Relaxed structures: Bi2InSb3Te9

One point defect at a time was put into Bi2InSb3Te9: Te vacancy (site 4 of 9); Sb interstitial; F interstitial. The perfect cell has 45 atoms. Its lattice was held, and the atoms relaxed.

Bi2InSb3Te9 (P3m1), relaxed in r2SCAN+D3(BJ):
{"group": "P3m1", "cell": {"a": 4.316, "c": 30.875}, "sites": [["Bi", "1a", 0, 0, 0.3957], ["Bi", "1c", "2/3", "1/3", 0.7335], ["In", "1b", "1/3", "2/3", 0.0648], ["Sb", "1a", 0, 0, 0.6029], ["Sb", "1b", "1/3", "2/3", 0.265], ["Sb", "1c", "2/3", "1/3", 0.939], ["Te", "1a", 0, 0, 0.0027], ["Te", "1a", 0, 0, 0.2112], ["Te", "1a", 0, 0, 0.7905], ["Te", "1b", "1/3", "2/3", 0.4527], ["Te", "1b", "1/3", "2/3", 0.6666], ["Te", "1b", "1/3", "2/3", 0.8852], ["Te", "1c", "2/3", "1/3", 0.1123], ["Te", "1c", "2/3", "1/3", 0.329], ["Te", "1c", "2/3", "1/3", 0.5489]]}

Bi2InSb3Te9 (P3m1), relaxed in rVV10:
{"group": "P3m1", "cell": {"a": 4.425, "c": 30.498}, "sites": [["Bi", "1a", 0, 0, 0.6028], ["Bi", "1c", "2/3", "1/3", 0.265], ["In", "1b", "1/3", "2/3", 0.9327], ["Sb", "1a", 0, 0, 0.3992], ["Sb", "1b", "1/3", "2/3", 0.7373], ["Sb", "1c", "2/3", "1/3", 0.0625], ["Te", "1a", 0, 0, 0.2066], ["Te", "1a", 0, 0, 0.7925], ["Te", "1a", 0, 0, 0.997], ["Te", "1b", "1/3", "2/3", 0.1178], ["Te", "1b", "1/3", "2/3", 0.3334], ["Te", "1b", "1/3", "2/3", 0.5442], ["Te", "1c", "2/3", "1/3", 0.4546], ["Te", "1c", "2/3", "1/3", 0.6708], ["Te", "1c", "2/3", "1/3", 0.8836]]}

Bi2InSb3Te9 (P3m1), relaxed in r2SCAN+rVV10:
{"group": "P3m1", "cell": {"a": 4.318, "c": 30.884}, "sites": [["Bi", "1a", 0, 0, 0.6043], ["Bi", "1c", "2/3", "1/3", 0.2666], ["In", "1b", "1/3", "2/3", 0.9351], ["Sb", "1a", 0, 0, 0.3972], ["Sb", "1b", "1/3", "2/3", 0.7351], ["Sb", "1c", "2/3", "1/3", 0.0609], ["Te", "1a", 0, 0, 0.2095], ["Te", "1a", 0, 0, 0.789], ["Te", "1a", 0, 0, 0.9972], ["Te", "1b", "1/3", "2/3", 0.1148], ["Te", "1b", "1/3", "2/3", 0.3334], ["Te", "1b", "1/3", "2/3", 0.5472], ["Te", "1c", "2/3", "1/3", 0.4512], ["Te", "1c", "2/3", "1/3", 0.671], ["Te", "1c", "2/3", "1/3", 0.8876]]}

A neutral Te vacancy (site 4 of 9) in Bi2InSb3Te9 (P3m1), 45-atom cell, relaxed in r2SCAN+D3(BJ):
{"group": "P31m", "cell": {"a": 7.475, "c": 30.875}, "sites": [["Bi", "3c", 0, 0.3317, 0.6038], ["Bi", "3c", 0, 0.6517, 0.2682], ["In", "1a", 0, 0, 0.9354], ["In", "2b", "1/3", "2/3", 0.9354], ["Sb", "1a", 0, 0, 0.7345], ["Sb", "2b", "1/3", "2/3", 0.7346], ["Sb", "3c", 0, 0.2743, 0.3966], ["Sb", "3c", 0, 0.6662, 0.0615], ["Te", "1a", 0, 0, 0.1161], ["Te", "1a", 0, 0, 0.5466], ["Te", "2b", "1/3", "2/3", 0.115], ["Te", "2b", "1/3", "2/3", 0.3319], ["Te", "2b", "1/3", "2/3", 0.5467], ["Te", "3c", 0, 0.3335, 0.7884], ["Te", "3c", 0, 0.3337, 0.9977], ["Te", "3c", 0, 0.3407, 0.2106], ["Te", "3c", 0, 0.6627, 0.4504], ["Te", "3c", 0, 0.6665, 0.888], ["Te", "3c", 0, 0.6669, 0.6706]]}

A neutral Te vacancy (site 4 of 9) in Bi2InSb3Te9 (P3m1), 45-atom cell, relaxed in rVV10:
{"group": "P31m", "cell": {"a": 7.665, "c": 30.498}, "sites": [["Bi", "3c", 0, 0.3471, 0.7327], ["Bi", "3c", 0, 0.6687, 0.3983], ["In", "1a", 0, 0, 0.0673], ["In", "2b", "1/3", "2/3", 0.0669], ["Sb", "1a", 0, 0, 0.2636], ["Sb", "2b", "1/3", "2/3", 0.2636], ["Sb", "3c", 0, 0.3336, 0.9366], ["Sb", "3c", 0, 0.7175, 0.6017], ["Te", "1a", 0, 0, 0.4575], ["Te", "1a", 0, 0, 0.8803], ["Te", "2b", "1/3", "2/3", 0.4569], ["Te", "2b", "1/3", "2/3", 0.6672], ["Te", "2b", "1/3", "2/3", 0.8813], ["Te", "3c", 0, 0.3332, 0.3301], ["Te", "3c", 0, 0.3344, 0.1162], ["Te", "3c", 0, 0.3376, 0.5464], ["Te", "3c", 0, 0.6632, 0.7916], ["Te", "3c", 0, 0.6665, 0.2083], ["Te", "3c", 0, 0.6669, 0.0022]]}

A neutral Te vacancy (site 4 of 9) in Bi2InSb3Te9 (P3m1), 45-atom cell, relaxed in r2SCAN+rVV10:
{"group": "P31m", "cell": {"a": 7.479, "c": 30.884}, "sites": [["Bi", "3c", 0, 0.3478, 0.7317], ["Bi", "3c", 0, 0.6683, 0.3962], ["In", "1a", 0, 0, 0.0646], ["In", "2b", "1/3", "2/3", 0.0646], ["Sb", "1a", 0, 0, 0.2655], ["Sb", "2b", "1/3", "2/3", 0.2654], ["Sb", "3c", 0, 0.3338, 0.9385], ["Sb", "3c", 0, 0.7247, 0.6034], ["Te", "1a", 0, 0, 0.4536], ["Te", "1a", 0, 0, 0.8838], ["Te", "2b", "1/3", "2/3", 0.4534], ["Te", "2b", "1/3", "2/3", 0.6681], ["Te", "2b", "1/3", "2/3", 0.8849], ["Te", "3c", 0, 0.3332, 0.3295], ["Te", "3c", 0, 0.3334, 0.1121], ["Te", "3c", 0, 0.3373, 0.5496], ["Te", "3c", 0, 0.659, 0.7895], ["Te", "3c", 0, 0.6663, 0.0024], ["Te", "3c", 0, 0.6665, 0.2115]]}

A neutral F interstitial in Bi2InSb3Te9 (P3m1), 45-atom cell, spin-polarized, relaxed in r2SCAN+D3(BJ):
{"group": "P31m", "cell": {"a": 7.475, "c": 30.875}, "sites": [["Bi", "3c", 0, 0.3331, 0.6016], ["Bi", "3c", 0, 0.6666, 0.2667], ["F", "1a", 0, 0, 0.9728], ["In", "1a", 0, 0, 0.907], ["In", "2b", "1/3", "2/3", 0.9404], ["Sb", "1a", 0, 0, 0.7318], ["Sb", "2b", "1/3", "2/3", 0.7321], ["Sb", "3c", 0, 0.3332, 0.397], ["Sb", "3c", 0, 0.6727, 0.0619], ["Te", "1a", 0, 0, 0.1215], ["Te", "1a", 0, 0, 0.3338], ["Te", "1a", 0, 0, 0.5445], ["Te", "2b", "1/3", "2/3", 0.1145], ["Te", "2b", "1/3", "2/3", 0.3338], ["Te", "2b", "1/3", "2/3", 0.5447], ["Te", "3c", 0, 0.3296, 0.7857], ["Te", "3c", 0, 0.3335, 0.2097], ["Te", "3c", 0, 0.3615, 0.0023], ["Te", "3c", 0, 0.6401, 0.8859], ["Te", "3c", 0, 0.6646, 0.6683], ["Te", "3c", 0, 0.6668, 0.4511]]}

A neutral F interstitial in Bi2InSb3Te9 (P3m1), 45-atom cell, spin-polarized, relaxed in rVV10:
{"group": "P31m", "cell": {"a": 7.665, "c": 30.498}, "sites": [["Bi", "3c", 0, 0.3336, 0.7349], ["Bi", "3c", 0, 0.6669, 0.3997], ["F", "1a", 0, 0, 0.0263], ["In", "1a", 0, 0, 0.0945], ["In", "2b", "1/3", "2/3", 0.0616], ["Sb", "1a", 0, 0, 0.266], ["Sb", "2b", "1/3", "2/3", 0.266], ["Sb", "3c", 0, 0.3299, 0.9367], ["Sb", "3c", 0, 0.6671, 0.6012], ["Te", "1a", 0, 0, 0.4583], ["Te", "1a", 0, 0, 0.6664], ["Te", "1a", 0, 0, 0.8764], ["Te", "2b", "1/3", "2/3", 0.4581], ["Te", "2b", "1/3", "2/3", 0.6664], ["Te", "2b", "1/3", "2/3", 0.8821], ["Te", "3c", 0, 0.3332, 0.5458], ["Te", "3c", 0, 0.3359, 0.3319], ["Te", "3c", 0, 0.357, 0.1177], ["Te", "3c", 0, 0.6412, 0.9979], ["Te", "3c", 0, 0.6666, 0.7934], ["Te", "3c", 0, 0.6705, 0.2111]]}

A neutral F interstitial in Bi2InSb3Te9 (P3m1), 45-atom cell, spin-polarized, relaxed in r2SCAN+rVV10:
{"group": "P31m", "cell": {"a": 7.479, "c": 30.884}, "sites": [["Bi", "3c", 0, 0.3334, 0.7333], ["Bi", "3c", 0, 0.6669, 0.3982], ["F", "1a", 0, 0, 0.0272], ["In", "1a", 0, 0, 0.0929], ["In", "2b", "1/3", "2/3", 0.0597], ["Sb", "1a", 0, 0, 0.2681], ["Sb", "2b", "1/3", "2/3", 0.2677], ["Sb", "3c", 0, 0.3274, 0.9384], ["Sb", "3c", 0, 0.6668, 0.603], ["Te", "1a", 0, 0, 0.4554], ["Te", "1a", 0, 0, 0.6662], ["Te", "1a", 0, 0, 0.8787], ["Te", "2b", "1/3", "2/3", 0.4552], ["Te", "2b", "1/3", "2/3", 0.6662], ["Te", "2b", "1/3", "2/3", 0.8857], ["Te", "3c", 0, 0.3332, 0.5488], ["Te", "3c", 0, 0.3354, 0.3316], ["Te", "3c", 0, 0.3598, 0.1142], ["Te", "3c", 0, 0.6388, 0.9979], ["Te", "3c", 0, 0.6665, 0.7904], ["Te", "3c", 0, 0.6705, 0.2141]]}
